Relaxed structures: SiS2

In SiS2, one Si atom in 9 was replaced by Ga, Ge or In. All runs used one cell of 27 atoms, in which the atoms and the lattice relaxed.

SiS2 (P-3m1), relaxed in r2SCAN+D3(BJ)-ATM+SOC (our DFT code):
{"group": "P-3m1", "cell": {"a": 3.278, "c": 5.91}, "sites": [["S", "2d", "1/3", "2/3", 0.2219], ["Si", "1a", 0, 0, 0]]}

Ga substituting for Si in SiS2 (P-3m1), 1 in 9, relaxed in r2SCAN+D3(BJ) (our DFT code):
{"group": "R-3m", "cell": {"a": 9.85, "c": 17.63}, "sites": [["Ga", "3a", 0, 0, 0], ["S", "18h", 0.0995, 0.5497, 0.5902], ["S", "18h", 0.1108, 0.2217, 0.2594], ["S", "18h", 0.111, 0.222, 0.5913], ["Si", "6c", 0, 0, 0.3348], ["Si", "18f", 0, 0.3324, 0]]}

Ga substituting for Si in SiS2 (P-3m1), 1 in 9, relaxed in rVV10 (our DFT code):
{"group": "R-3m", "cell": {"a": 10.014, "c": 17.591}, "sites": [["Ga", "3a", 0, 0, 0], ["S", "18h", 0.0987, 0.5494, 0.5889], ["S", "18h", 0.1108, 0.2216, 0.2583], ["S", "18h", 0.111, 0.222, 0.59], ["Si", "6c", 0, 0, 0.335], ["Si", "18f", 0, 0.3326, 0]]}

Ga substituting for Si in SiS2 (P-3m1), 1 in 9, relaxed in r2SCAN+D3(BJ)-ATM+SOC (our DFT code):
{"group": "R-3m", "cell": {"a": 9.859, "c": 17.813}, "sites": [["Ga", "3a", 0, 0, 0], ["S", "18h", 0.0994, 0.5497, 0.591], ["S", "18h", 0.1108, 0.2217, 0.2602], ["S", "18h", 0.111, 0.222, 0.5921], ["Si", "6c", 0, 0, 0.3349], ["Si", "18f", 0, 0.3324, 0]]}

Ga substituting for Si in SiS2 (P-3m1), 1 in 9, relaxed in HSE06+D3(BJ) (VASP):
{"group": "R-3m", "cell": {"a": 9.731, "c": 17.035}, "sites": [["Ga", "3a", 0, 0, 0], ["S", "18h", 0.0989, 0.5495, 0.5879], ["S", "18h", 0.1109, 0.2217, 0.2574], ["S", "18h", 0.111, 0.2221, 0.5893], ["Si", "6c", 0, 0, 0.3348], ["Si", "18f", 0, 0.3325, 0]]}

Ga substituting for Si in SiS2 (P-3m1), 1 in 9, relaxed in LDA (CP2K):
{"group": "R-3m", "cell": {"a": 9.762, "c": 17.096}, "sites": [["Ga", "3a", 0, 0, 0], ["S", "18h", 0.0995, 0.5497, 0.5877], ["S", "18h", 0.1109, 0.2218, 0.257], ["S", "18h", 0.111, 0.222, 0.5889], ["Si", "6c", 0, 0, 0.3348], ["Si", "18f", 0, 0.3324, 0]]}

Ge substituting for Si in SiS2 (P-3m1), 1 in 9, relaxed in r2SCAN+D3(BJ) (our DFT code):
{"group": "R-3m", "cell": {"a": 9.869, "c": 17.564}, "sites": [["Ge", "3a", 0, 0, 0], ["S", "18h", 0.1039, 0.552, 0.5907], ["S", "18h", 0.111, 0.2219, 0.2591], ["S", "18h", 0.1111, 0.2222, 0.5917], ["Si", "6c", 0, 0, 0.3341], ["Si", "18f", 0, 0.3343, 0]]}

Ge substituting for Si in SiS2 (P-3m1), 1 in 9, relaxed in rVV10 (our DFT code):
{"group": "R-3m", "cell": {"a": 10.033, "c": 17.541}, "sites": [["Ge", "3a", 0, 0, 0], ["S", "18h", 0.1028, 0.5514, 0.5893], ["S", "18h", 0.1109, 0.2219, 0.2581], ["S", "18h", 0.1111, 0.5555, 0.257], ["Si", "6c", 0, 0, 0.3344], ["Si", "18f", 0, 0.3344, 0]]}

Ge substituting for Si in SiS2 (P-3m1), 1 in 9, relaxed in r2SCAN+D3(BJ)-ATM+SOC (our DFT code):
{"group": "R-3m", "cell": {"a": 9.878, "c": 17.76}, "sites": [["Ge", "3a", 0, 0, 0], ["S", "18h", 0.1039, 0.552, 0.5915], ["S", "18h", 0.111, 0.2219, 0.26], ["S", "18h", 0.1111, 0.5556, 0.2591], ["Si", "6c", 0, 0, 0.3342], ["Si", "18f", 0, 0.3343, 0]]}

Ge substituting for Si in SiS2 (P-3m1), 1 in 9, relaxed in HSE06+D3(BJ) (our DFT code):
{"group": "R-3m", "cell": {"a": 9.766, "c": 17.02}, "sites": [["Ge", "3a", 0, 0, 0], ["S", "18h", 0.1039, 0.552, 0.5887], ["S", "18h", 0.111, 0.222, 0.2571], ["S", "18h", 0.1111, 0.5555, 0.2564], ["Si", "6c", 0, 0, 0.334], ["Si", "18f", 0, 0.3343, 0]]}

Ge substituting for Si in SiS2 (P-3m1), 1 in 9, relaxed in LDA (CP2K):
{"group": "R-3m", "cell": {"a": 9.78, "c": 17.019}, "sites": [["Ge", "3a", 0, 0, 0], ["S", "18h", 0.1039, 0.552, 0.5881], ["S", "18h", 0.111, 0.2219, 0.2566], ["S", "18h", 0.1111, 0.5555, 0.2557], ["Si", "6c", 0, 0, 0.3342], ["Si", "18f", 0, 0.3342, 0]]}

In substituting for Si in SiS2 (P-3m1), 1 in 9, relaxed in r2SCAN+D3(BJ) (our DFT code):
{"group": "R-3m", "cell": {"a": 9.942, "c": 17.728}, "sites": [["In", "3a", 0, 0, 0], ["S", "18h", 0.0881, 0.544, 0.5889], ["S", "18h", 0.1109, 0.2218, 0.5916], ["S", "18h", 0.1109, 0.2219, 0.2605], ["Si", "6c", 0, 0, 0.3355], ["Si", "18f", 0, 0.3346, 0]]}

In substituting for Si in SiS2 (P-3m1), 1 in 9, relaxed in rVV10 (our DFT code):
{"group": "R-3m", "cell": {"a": 10.107, "c": 17.669}, "sites": [["In", "3a", 0, 0, 0], ["S", "18h", 0.0877, 0.5438, 0.5876], ["S", "18h", 0.1109, 0.2217, 0.2593], ["S", "18h", 0.1109, 0.2218, 0.5901], ["Si", "6c", 0, 0, 0.3359], ["Si", "18f", 0, 0.3349, 0]]}

In substituting for Si in SiS2 (P-3m1), 1 in 9, relaxed in r2SCAN+D3(BJ)-ATM+SOC (our DFT code):
{"group": "R-3m", "cell": {"a": 9.952, "c": 17.908}, "sites": [["In", "3a", 0, 0, 0], ["S", "18h", 0.088, 0.544, 0.5897], ["S", "18h", 0.1109, 0.2218, 0.5923], ["S", "18h", 0.1109, 0.2218, 0.2612], ["Si", "6c", 0, 0, 0.3355], ["Si", "18f", 0, 0.3346, 0]]}

In substituting for Si in SiS2 (P-3m1), 1 in 9, relaxed in LDA (CP2K):
{"group": "R-3m", "cell": {"a": 9.853, "c": 17.197}, "sites": [["In", "3a", 0, 0, 0], ["S", "18h", 0.0881, 0.5441, 0.5864], ["S", "18h", 0.1109, 0.2218, 0.5892], ["S", "18h", 0.111, 0.222, 0.258], ["Si", "6c", 0, 0, 0.3353], ["Si", "18f", 0, 0.3345, 0]]}
